Relaxed structures: CoAl2

In CoAl2, the spins of the Co atoms were started parallel, alternating in sign from one plane of Co to the next, or absent. The atoms, the lattice and the sizes of the moments relaxed in each state.

CoAl2 (P-3m1), spins ferromagnetic, relaxed in LDA (VASP):
{"group": "P-3m1", "cell": {"a": 2.739, "c": 6.005}, "sites": [["Al", "2d", "1/3", "2/3", 0.8009], ["Co", "1b", 0, 0, 0.5]]}

CoAl2 (P-3m1), spins ferromagnetic, relaxed in PBE (GPAW):
{"group": "P-3m1", "cell": {"a": 2.786, "c": 6.133}, "sites": [["Al", "2d", "1/3", "2/3", 0.8038], ["Co", "1b", 0, 0, 0.5]]}

CoAl2 (P-3m1), spins ferromagnetic, relaxed in r2SCAN (GPAW) (doubtful):
{"group": "P-3m1", "cell": {"a": 2.755, "c": 6.131}, "sites": [["Al", "2d", "1/3", "2/3", 0.8057], ["Co", "1b", 0, 0, 0.5]]}

CoAl2 (P-3m1), spins alternating (0001) planes, relaxed in LDA (VASP):
{"group": "P-3m1", "cell": {"a": 2.739, "c": 6.004}, "sites": [["Al", "2d", "1/3", "2/3", 0.1992], ["Co", "1b", 0, 0, 0.5]]}

CoAl2 (started in P-3m1), spins alternating (10-10) planes, relaxed in LDA (VASP):
{"group": "C2/m", "cell": {"a": 4.733, "b": 2.745, "c": 5.999, "beta": 90.13}, "sites": [["Al", "4i", 0.1652, 0.5, 0.1988], ["Co", "2c", 0, 0, 0.5]]}

CoAl2 (started in P-3m1), spins alternating (10-11) planes, relaxed in LDA (VASP):
{"group": "C2/m", "cell": {"a": 4.746, "b": 2.734, "c": 6.004, "beta": 90.03}, "sites": [["Al", "4i", 0.1672, 0.5, 0.8015], ["Co", "2c", 0, 0, 0.5]]}

CoAl2 (P-3m1), no spin, relaxed in LDA (VASP):
{"group": "P-3m1", "cell": {"a": 2.739, "c": 6.004}, "sites": [["Al", "2d", "1/3", "2/3", 0.8008], ["Co", "1b", 0, 0, 0.5]]}

CoAl2 (P-3m1), no spin, relaxed in PBE (GPAW):
{"group": "P-3m1", "cell": {"a": 2.784, "c": 6.123}, "sites": [["Al", "2d", "1/3", "2/3", 0.8034], ["Co", "1b", 0, 0, 0.5]]}

CoAl2 (P-3m1), no spin, relaxed in r2SCAN (GPAW):
{"group": "P-3m1", "cell": {"a": 2.749, "c": 6.091}, "sites": [["Al", "2d", "1/3", "2/3", 0.8038], ["Co", "1b", 0, 0, 0.5]]}
